Relaxed structures: In

Films of In with (100) faces were cut to different thicknesses. Each has the bulk's composition, and bare surfaces. The in-plane lattice was held at the bulk's, and all atoms relaxed.

In (I4/mmm), relaxed in r2SCAN (VASP):
{"group": "I4/mmm", "cell": {"a": 3.893, "c": 3.517}, "sites": [["In", "2b", 0, 0, 0.5]]}

The (100) surface of In (I4/mmm), 3.8 Å film, relaxed in r2SCAN (VASP):
2
Lattice="3.8925 0 0 0 3.5169 0 0 0 14.9213" pbc="T T F"
In 2.919 0.879 6.604
In 0.973 2.638 8.317

The (100) surface of In (I4/mmm), 3.8 Å film, relaxed in PBEsol (GPAW):
2
Lattice="3.8201 0 0 0 3.4872 0 0 0 14.9213" pbc="T T F"
In 2.865 0.872 6.603
In 0.955 2.615 8.318

The (100) surface of In (I4/mmm), 3.8 Å film, relaxed in LDA (CP2K):
2
Lattice="3.9007 0 0 0 3.295 0 0 0 14.9213" pbc="T T F"
In 2.926 0.824 6.591
In 0.975 2.471 8.33

The (100) surface of In (I4/mmm), 7.7 Å film, relaxed in r2SCAN (VASP):
4
Lattice="3.8925 0 0 0 3.5169 0 0 0 18.7638" pbc="T T F"
In 2.919 0.879 6.61
In 0.973 2.638 8.51
In 2.919 0.879 10.254
In 0.973 2.638 12.154

The (100) surface of In (I4/mmm), 7.7 Å film, relaxed in PBEsol (GPAW):
4
Lattice="3.8201 0 0 0 3.4872 0 0 0 18.7638" pbc="T T F"
In 2.865 0.872 6.631
In 0.955 2.615 8.515
In 2.865 0.872 10.249
In 0.955 2.615 12.133

The (100) surface of In (I4/mmm), 7.7 Å film, relaxed in LDA (CP2K):
4
Lattice="3.9007 0 0 0 3.295 0 0 0 18.7638" pbc="T T F"
In 2.926 0.824 6.678
In 0.975 2.471 8.505
In 2.926 0.824 10.259
In 0.975 2.471 12.086

The (100) surface of In (I4/mmm), 11.5 Å film, relaxed in r2SCAN (VASP):
6
Lattice="3.8925 0 0 0 3.5169 0 0 0 22.6064" pbc="T T F"
In 2.919 0.879 6.553
In 0.973 2.638 8.484
In 2.919 0.879 10.37
In 0.973 2.638 12.237
In 2.919 0.879 14.122
In 0.973 2.638 16.053

The (100) surface of In (I4/mmm), 11.5 Å film, relaxed in PBEsol (GPAW):
6
Lattice="3.8201 0 0 0 3.4872 0 0 0 22.6064" pbc="T T F"
In 2.865 0.872 6.603
In 0.955 2.615 8.51
In 2.865 0.872 10.374
In 0.955 2.615 12.232
In 2.865 0.872 14.097
In 0.955 2.615 16.003

The (100) surface of In (I4/mmm), 11.5 Å film, relaxed in LDA (CP2K):
6
Lattice="3.9007 0 0 0 3.295 0 0 0 22.6064" pbc="T T F"
In 2.926 0.824 6.569
In 0.975 2.471 8.47
In 2.926 0.824 10.353
In 0.975 2.471 12.253
In 2.926 0.824 14.136
In 0.975 2.471 16.037

The (100) surface of In (I4/mmm), 15.4 Å film, relaxed in r2SCAN (VASP):
8
Lattice="3.8925 0 0 0 3.5169 0 0 0 26.4489" pbc="T T F"
In 2.919 0.879 6.569
In 0.973 2.638 8.446
In 2.919 0.879 10.305
In 0.973 2.638 12.233
In 2.919 0.879 14.216
In 0.973 2.638 16.144
In 2.919 0.879 18.002
In 0.973 2.638 19.88

The (100) surface of In (I4/mmm), 15.4 Å film, relaxed in PBEsol (GPAW):
8
Lattice="3.8201 0 0 0 3.4872 0 0 0 26.4489" pbc="T T F"
In 2.865 0.872 6.627
In 0.955 2.615 8.498
In 2.865 0.872 10.348
In 0.955 2.615 12.255
In 2.865 0.872 14.194
In 0.955 2.615 16.101
In 2.865 0.872 17.951
In 0.955 2.615 19.822

The (100) surface of In (I4/mmm), 15.4 Å film, relaxed in LDA (CP2K):
8
Lattice="3.9007 0 0 0 3.295 0 0 0 26.4489" pbc="T T F"
In 2.926 0.824 6.624
In 0.975 2.471 8.505
In 2.926 0.824 10.342
In 0.975 2.471 12.239
In 2.926 0.824 14.21
In 0.975 2.471 16.107
In 2.926 0.824 17.943
In 0.975 2.471 19.825
